Relaxed structures: LaTe

In LaTe, every Te atom was replaced by N, P, S or Se. Each began in the structure of LaTe, and the atoms and the lattice relaxed within its symmetry.

LaTe (Fm-3m), relaxed in WC (Quantum ESPRESSO):
{"group": "Fm-3m", "cell": {"a": 6.394}, "sites": [["La", "4a", 0, 0, 0], ["Te", "4b", 0, 0, 0.5]]}

LaTe (Fm-3m), relaxed in PBE (CP2K):
{"group": "Fm-3m", "cell": {"a": 6.504}, "sites": [["La", "4a", 0, 0, 0], ["Te", "4b", 0, 0, 0.5]]}

LaN (Fm-3m), unstable to distortion according to a learned potential, relaxed in WC (Quantum ESPRESSO):
{"group": "Fm-3m", "cell": {"a": 5.255}, "sites": [["La", "4a", 0, 0, 0], ["N", "4b", 0, 0, 0.5]]}

LaN (Fm-3m), unstable to distortion according to a learned potential, relaxed in PBE (CP2K):
{"group": "Fm-3m", "cell": {"a": 5.33}, "sites": [["La", "4a", 0, 0, 0], ["N", "4b", 0, 0, 0.5]]}

LaP (Fm-3m), relaxed in WC (Quantum ESPRESSO):
{"group": "Fm-3m", "cell": {"a": 5.984}, "sites": [["La", "4a", 0, 0, 0], ["P", "4b", 0, 0, 0.5]]}

LaS (Fm-3m), relaxed in WC (Quantum ESPRESSO):
{"group": "Fm-3m", "cell": {"a": 5.811}, "sites": [["La", "4a", 0, 0, 0], ["S", "4b", 0, 0, 0.5]]}

LaSe (Fm-3m), relaxed in WC (Quantum ESPRESSO):
{"group": "Fm-3m", "cell": {"a": 6.018}, "sites": [["La", "4a", 0, 0, 0], ["Se", "4b", 0, 0, 0.5]]}

LaSe (Fm-3m), held on the lattice of LaTe, relaxed in PBEsol (VASP):
{"group": "Fm-3m", "cell": {"a": 6.39}, "sites": [["La", "4a", 0, 0, 0], ["Se", "4b", 0, 0, 0.5]]}

LaSe (Fm-3m), held on the lattice of LaTe, relaxed in WC (Quantum ESPRESSO):
{"group": "Fm-3m", "cell": {"a": 6.394}, "sites": [["La", "4a", 0, 0, 0], ["Se", "4b", 0, 0, 0.5]]}

LaSe (Fm-3m), held on the lattice of LaTe, relaxed in PBE (CP2K):
{"group": "Fm-3m", "cell": {"a": 6.505}, "sites": [["La", "4a", 0, 0, 0], ["Se", "4b", 0, 0, 0.5]]}
